Relaxed structures: CsCd4As3

Films of CsCd4As3 with (11-20) faces were cut to different thicknesses. Each has the bulk's composition, and bare surfaces. The in-plane lattice was held at the bulk's, and all atoms relaxed.

The (11-20) surface of CsCd4As3 (R-3m), 4.5 Å film, relaxed in r2SCAN:
16
Lattice="13.0963 0.0293 0 -1.5747 7.6627 0 0 0 15.2385" pbc="T T F"
Cs 6.548 0.015 5.7
As 3.536 2.385 6.06
As 7.986 5.307 6.06
Cd 0.974 1.844 6.606
Cd 10.548 5.848 6.606
As -0.787 3.831 7.015
Cd 8.811 3.316 7.409
Cd 2.71 4.376 7.409
Cd 3.498 0.544 7.83
Cd 8.024 7.148 7.83
As 0 0 8.224
Cd 11.335 2.017 8.633
Cd 0.186 5.675 8.633
As 8.773 1.476 9.179
As 2.748 6.216 9.179
Cs 5.761 3.846 9.539

The (11-20) surface of CsCd4As3 (R-3m), 4.5 Å film, relaxed in PBEsol:
16
Lattice="12.8415 0.0001 0 -1.561 7.5959 0 0 0 15.2385" pbc="T T F"
Cs 6.421 0 5.892
As 3.495 2.381 6.073
As 7.785 5.214 6.073
Cd 0.95 1.825 6.555
Cd 10.331 5.771 6.555
As -0.78 3.798 7.04
Cd 8.725 3.26 7.401
Cd 2.555 4.336 7.401
Cd 3.336 0.538 7.838
Cd 7.945 7.058 7.838
As 0 0 8.198
Cd 11.111 1.973 8.684
Cd 0.169 5.623 8.684
As 8.566 1.417 9.166
As 2.715 6.179 9.166
Cs 5.64 3.798 9.346

The (11-20) surface of CsCd4As3 (R-3m), 6.7 Å film, relaxed in r2SCAN:
24
Lattice="13.0963 0.0293 0 -1.5747 7.6627 0 0 0 17.477" pbc="T T F"
Cs 6.548 0.015 6.007
As 3.321 1.96 6.246
As 8.201 5.732 6.246
As -0.787 3.831 6.492
Cd 0.785 1.618 6.626
Cd 10.737 6.074 6.626
Cd 9.209 3.475 7
Cd 2.312 4.217 7
As 0 0 8.738
Cd 3.175 0.946 8.738
As 8.781 1.56 8.738
Cd 11.496 2.396 8.738
Cs 5.761 3.846 8.738
Cd 0.025 5.296 8.738
As 2.74 6.132 8.738
Cd 8.347 6.746 8.738
Cd 9.209 3.475 10.477
Cd 2.312 4.217 10.477
Cd 0.785 1.618 10.851
Cd 10.737 6.074 10.851
As -0.787 3.831 10.985
As 3.321 1.96 11.231
As 8.201 5.732 11.231
Cs 6.548 0.015 11.47

The (11-20) surface of CsCd4As3 (R-3m), 6.7 Å film, relaxed in PBEsol:
24
Lattice="12.8415 0.0001 0 -1.561 7.5959 0 0 0 17.477" pbc="T T F"
Cs 6.421 0 6.125
As 3.233 1.889 6.269
As 8.048 5.707 6.269
As -0.78 3.798 6.448
Cd 0.69 1.462 6.469
Cd 10.59 6.134 6.469
Cd 9.133 3.497 7.026
Cd 2.148 4.099 7.026
As 0 0 8.738
Cd 2.951 0.887 8.738
As 8.663 1.569 8.738
Cd 11.354 2.372 8.738
Cs 5.64 3.798 8.738
Cd -0.074 5.224 8.738
As 2.617 6.027 8.738
Cd 8.33 6.709 8.738
Cd 9.133 3.497 10.451
Cd 2.148 4.099 10.451
Cd 0.69 1.462 11.008
As -0.78 3.798 11.029
Cd 10.59 6.134 11.008
As 3.233 1.889 11.208
As 8.048 5.707 11.208
Cs 6.421 0 11.352

The (11-20) surface of CsCd4As3 (R-3m), 9.0 Å film, relaxed in r2SCAN:
32
Lattice="13.0963 0.0293 0 -1.5747 7.6627 0 0 0 19.7154" pbc="T T F"
Cs 6.548 0.015 6.019
As 3.252 1.946 6.165
As 8.27 5.746 6.165
Cd 0.724 1.533 6.589
Cd 10.797 6.159 6.589
As -0.787 3.831 6.788
Cd 9.258 3.567 7.126
Cd 2.263 4.125 7.126
Cs 5.761 3.846 8.443
Cd 3.249 0.844 8.597
Cd 8.273 6.848 8.597
As 0 0 8.737
As 8.74 1.638 8.8
Cd 11.391 2.261 8.827
Cd 0.131 5.431 8.827
As 2.782 6.054 8.8
Cd 0.918 1.6 10.889
As 3.569 2.222 10.915
As 7.953 5.47 10.915
Cd 10.604 6.092 10.889
As -0.787 3.831 10.979
Cd 9.06 3.016 11.119
Cd 2.461 4.676 11.119
Cs 6.548 0.015 11.273
Cd 3.051 0.294 12.59
Cd 8.471 7.398 12.59
As 0 0 12.928
Cd 11.585 2.327 13.126
Cd -0.063 5.365 13.126
As 9.057 1.915 13.55
As 2.464 5.777 13.55
Cs 5.761 3.846 13.697

The (11-20) surface of CsCd4As3 (R-3m), 9.0 Å film, relaxed in PBEsol:
32
Lattice="12.8415 0.0001 0 -1.561 7.5959 0 0 0 19.7154" pbc="T T F"
Cs 6.421 0 6.122
As 3.197 1.896 6.203
As 8.083 5.7 6.203
Cd 0.68 1.465 6.581
Cd 10.601 6.131 6.581
As -0.78 3.798 6.793
Cd 9.093 3.543 7.162
Cd 2.188 4.053 7.162
Cs 5.64 3.798 8.456
Cd 3.14 0.813 8.632
Cd 8.141 6.783 8.632
As 0 0 8.786
As 8.519 1.603 8.801
Cd 11.155 2.203 8.827
Cd 0.126 5.393 8.827
As 2.761 5.993 8.801
Cd 0.906 1.595 10.889
As 3.542 2.195 10.915
As -0.78 3.798 10.93
As 7.739 5.401 10.915
Cd 10.374 6.001 10.889
Cd 8.921 2.985 11.084
Cd 2.359 4.611 11.084
Cs 6.421 0 11.26
Cd 2.968 0.255 12.553
Cd 8.312 7.341 12.553
As 0 0 12.923
Cd 11.381 2.333 13.135
Cd -0.1 5.263 13.135
As 8.864 1.902 13.512
As 2.417 5.694 13.512
Cs 5.64 3.798 13.593

The (11-20) surface of CsCd4As3 (R-3m), 11.2 Å film, relaxed in r2SCAN:
40
Lattice="13.0963 0.0293 0 -1.5747 7.6627 0 0 0 21.9539" pbc="T T F"
Cs 6.548 0.015 5.976
As 3.181 1.846 6.195
As 8.34 5.846 6.195
As -0.787 3.831 6.625
Cd 0.654 1.473 6.669
Cd 10.868 6.219 6.669
Cd 9.35 3.613 7.022
Cd 2.171 4.079 7.022
Cs 5.761 3.846 8.39
Cd 3.195 0.803 8.653
As 8.793 1.691 8.693
As 2.729 6.001 8.693
Cd 8.326 6.889 8.653
Cd 11.446 2.341 8.81
Cd 0.075 5.351 8.81
As 0 0 8.935
Cs 6.548 0.015 10.977
Cd 0.995 1.657 10.977
As 3.599 2.131 10.977
Cd 8.933 3.093 10.977
As -0.787 3.831 10.977
Cd 2.588 4.599 10.977
As 7.923 5.561 10.977
Cd 10.527 6.035 10.977
As 0 0 13.019
Cd 11.446 2.341 13.144
Cd 0.075 5.351 13.144
Cd 3.195 0.803 13.301
As 8.793 1.691 13.261
As 2.729 6.001 13.261
Cd 8.326 6.889 13.301
Cs 5.761 3.846 13.564
Cd 9.35 3.613 14.932
Cd 2.171 4.079 14.932
Cd 0.654 1.473 15.285
As -0.787 3.831 15.329
Cd 10.868 6.219 15.285
As 3.181 1.846 15.758
As 8.34 5.846 15.758
Cs 6.548 0.015 15.978

The (11-20) surface of CsCd4As3 (R-3m), 11.2 Å film, relaxed in PBEsol:
40
Lattice="12.8415 0.0001 0 -1.561 7.5959 0 0 0 21.9539" pbc="T T F"
Cs 6.421 0 6.098
As 3.135 1.799 6.249
As 8.146 5.797 6.249
Cd 0.603 1.396 6.61
As -0.78 3.798 6.608
Cd 10.678 6.2 6.61
Cd 9.183 3.595 7.077
Cd 2.097 4.001 7.077
Cs 5.64 3.798 8.437
Cd 3.068 0.769 8.695
As 8.601 1.662 8.717
As 2.68 5.934 8.717
Cd 8.213 6.827 8.695
Cd 11.243 2.296 8.799
Cd 0.038 5.3 8.799
As 0 0 8.97
Cs 6.421 0 10.977
Cd 0.985 1.636 10.977
As 3.575 2.108 10.977
Cd 8.823 3.065 10.977
As -0.78 3.798 10.977
Cd 2.458 4.531 10.977
As 7.706 5.488 10.977
Cd 10.295 5.96 10.977
As 0 0 12.984
As 8.601 1.662 13.237
Cd 11.243 2.296 13.155
Cd 0.038 5.3 13.155
As 2.68 5.934 13.237
Cd 3.068 0.769 13.259
Cd 8.213 6.827 13.259
Cs 5.64 3.798 13.517
Cd 9.183 3.595 14.877
Cd 2.097 4.001 14.877
Cd 0.603 1.396 15.344
As -0.78 3.798 15.346
Cd 10.678 6.2 15.344
As 3.135 1.799 15.705
As 8.146 5.797 15.705
Cs 6.421 0 15.856
